SrPb4Te2Se3 (Cm)

This crystal was built from CaPb4S5 (I4/m) by replacing S by Te, then replacing 60% of the Te by Se in an ordered pattern, then replacing Ca by Sr.

Structure relaxed by HSE06 in the program VASP. Relaxed separately: r2SCAN (VASP), the machine-learned potential PET-OMat-S and PBEsol (VASP).

Computing times, on virtual CPUs of a shared Intel Xeon server
Method | k-points | One run
HSE06 (VASP) | 2×2×2 | 4.7 min on 4 CPUs
PBEsol (VASP) | 5×5×5 | 3.6 min on 2 CPUs
r2SCAN (VASP) | 5×5×5 | 3.9 min on 12 CPUs
PET-OMat-S | n/a | under 1 s on 1 CPU
One run is the wall time to compute the 10-atom cell from scratch, at fixed geometry with those k-points, plus any analysis of its bands, orbitals and charges, which differs between methods. Semilocal runs correct the energies, forces and stresses of HSE06 (VASP) for a coarse k-mesh, and a single run's time leaves them out.

Spin-orbit coupling is left out of the properties listed below, though the crystal holds Pb and Te. The HSE06 k-mesh is coarse, which can put its gap about 0.1 eV off.

{"space_group": "Cm (No. 8)", "abc_angstrom": [14.163, 6.38, 10.014], "angles": [90, 134.98, 90], "sites": [["Te", "2a", 0.5033, 0, 0.0076], ["Te", "2a", 0.3037, 0, 0.1985], ["Se", "2a", 0.6957, 0, 0.8021], ["Se", "2a", 0.9011, 0, 0.6001], ["Se", "2a", 0.1051, 0, 0.4036], ["Sr", "2a", 0.9886, 0, 0.9937], ["Pb", "2a", 0.6131, 0, 0.4179], ["Pb", "2a", 0.3983, 0, 0.5973], ["Pb", "2a", 0.8072, 0, 0.2008], ["Pb", "2a", 0.1837, 0, 0.7784]]}

Sr has 3 Se at 3.11 to 3.19 and 3 Te at 3.19 to 3.34 Å.

At 0 K, PET-OMat-S finds it unstable, with imaginary vibration at the zone centre (down to 35i cm⁻¹).

Band gap (eV): HSE06 gives 1.52, r2SCAN gives 1.33, PBEsol gives 0.91
Formation energy (eV/atom): HSE06 gives −0.842, r2SCAN gives −0.910, PET-OMat-S gives −0.769, PBEsol gives −0.737
Volume per atom (Å³): HSE06 gives 32.00, r2SCAN gives 32.18, PET-OMat-S gives 32.62, PBEsol gives 30.94

In HSE06 the conduction edge is mainly Pb p.